Crystal record: Hg3Sb2AsP3 (P31m)

Hg3Sb2AsP3 was built from HgAsP (P3m1) by replacing 66.7% of the As by Sb in an ordered pattern.

How was it computed?
Structure relaxed by r2SCAN+D3(BJ) in our DFT code. Relaxed separately: the hybrid HSE06+D3(BJ) (our DFT code) and rVV10 (our DFT code).

Computing times, on virtual CPUs of a shared AMD EPYC server
Method | k-points | One run
r2SCAN+D3(BJ) (our DFT code) | 7×7×5 | 79 s on 1 CPU
rVV10 (our DFT code) | 7×7×5 | 56 s on 1 CPU
r2SCAN+rVV10+SOC (our DFT code) | 7×7×5 | 91 s on 2 CPUs
HSE12s+SOC (our DFT code) | 4×4×3 | 3.3 min on 8 CPUs
HSE06+D3(BJ) (our DFT code) | 7×7×5 | 91 s on 8 CPUs
HSE06+D3(BJ) (VASP) | 6×6×6 | not given
One run is the wall time to compute the 9-atom cell from scratch, at fixed geometry with those k-points, plus any analysis of its bands, orbitals and charges, which differs between methods. HSE06+D3(BJ) (VASP) takes its exact exchange from every second k-point along each axis.

Spin-orbit coupling is left out of the properties listed below, though the crystal holds Hg and Sb. The formation energy's elemental references include orthorhombic P. HSE06+D3(BJ) (our DFT code): In tests on layered crystals, this functional made a layer's own lattice about 1% too small, and put the layers about 3% too close. HSE06+D3(BJ) tends to make a metal's bands too wide and its moments too large, so a GGA is often nearer to measurement.

Where are the atoms?
data_Hg3Sb2AsP3
_symmetry_space_group_name_H-M 'P31m'
_symmetry_Int_Tables_number 157
_cell_length_a 6.218
_cell_length_b 6.218
_cell_length_c 7.468
_cell_angle_alpha 90
_cell_angle_beta 90
_cell_angle_gamma 120
loop_
_atom_site_label
_atom_site_fract_x
_atom_site_fract_y
_atom_site_fract_z
P1 0 0.3185 0.6081
Sb1 0.3333 0.6667 0.4151
As1 0 0 0.4367
Hg1 0 0.674 0.9918

What is known of its stability?
At 0 K, r2SCAN+D3(BJ) finds no imaginary vibration at the zone centre, though HSE06+D3(BJ) finds a vibration that is very soft or unstable. In r2SCAN+D3(BJ) it is unstable against its elements.

What does the calculation predict?
Property | r2SCAN+D3(BJ) | HSE06+D3(BJ) | rVV10
Band gap (eV) | 0.09 | 0.00 | 0.00
Formation energy (eV/atom) | 0.115 | 0.152 | 0.096
Volume per atom (Å³) | 27.78 | 25.00 | 28.38
Bulk modulus (GPa) | n/a | n/a | 22

VdW-DF2 in the program VASP disagrees on the volume per atom, giving 33.84 Å³. Local-orbital LDA in the program CP2K has no result, as it relaxes the crystal to another structure.